Relaxed structures: HfO2

Biaxial strain was applied to HfO2 in the (001) plane. Positive strain is tensile. The atoms and the rest of the lattice relaxed, so that the only stress is the imposed one.

HfO2 (P21/c), -2% biaxial strain in the (001) plane, relaxed in PBE (VASP):
{"group": "P2_1/c", "cell": {"a": 5.038, "b": 5.086, "c": 5.416, "beta": 98.94}, "sites": [["Hf", "4e", 0.2764, 0.0415, 0.2088], ["O", "4e", 0.0636, 0.1826, 0.8596], ["O", "4e", 0.4454, 0.7435, 0.974]]}

HfO2 (P21/c), -1% biaxial strain in the (001) plane, relaxed in PBE (VASP):
{"group": "P2_1/c", "cell": {"a": 5.089, "b": 5.138, "c": 5.369, "beta": 99.31}, "sites": [["Hf", "4e", 0.2763, 0.0421, 0.2083], ["O", "4e", 0.066, 0.1758, 0.853], ["O", "4e", 0.447, 0.743, 0.9761]]}

HfO2 (P21/c), +1% biaxial strain in the (001) plane, relaxed in PBE (VASP):
{"group": "P2_1/c", "cell": {"a": 5.192, "b": 5.242, "c": 5.285, "beta": 100.1}, "sites": [["Hf", "4e", 0.2753, 0.0433, 0.2075], ["O", "4e", 0.0679, 0.1674, 0.844], ["O", "4e", 0.4511, 0.7426, 0.9783]]}

HfO2 (P21/c), +2% biaxial strain in the (001) plane, relaxed in PBE (VASP):
{"group": "P2_1/c", "cell": {"a": 5.243, "b": 5.293, "c": 5.25, "beta": 100.52}, "sites": [["Hf", "4e", 0.2748, 0.0441, 0.2073], ["O", "4e", 0.068, 0.1647, 0.8409], ["O", "4e", 0.4535, 0.7424, 0.9786]]}

HfO2 (P21/c), +2% biaxial strain in the (001) plane, other dimensions held, relaxed in PBE (VASP):
{"group": "P2_1/c", "cell": {"a": 5.243, "b": 5.293, "c": 5.328, "beta": 99.88}, "sites": [["Hf", "4e", 0.2741, 0.045, 0.2083], ["O", "4e", 0.066, 0.1711, 0.8488], ["O", "4e", 0.4547, 0.7424, 0.9742]]}
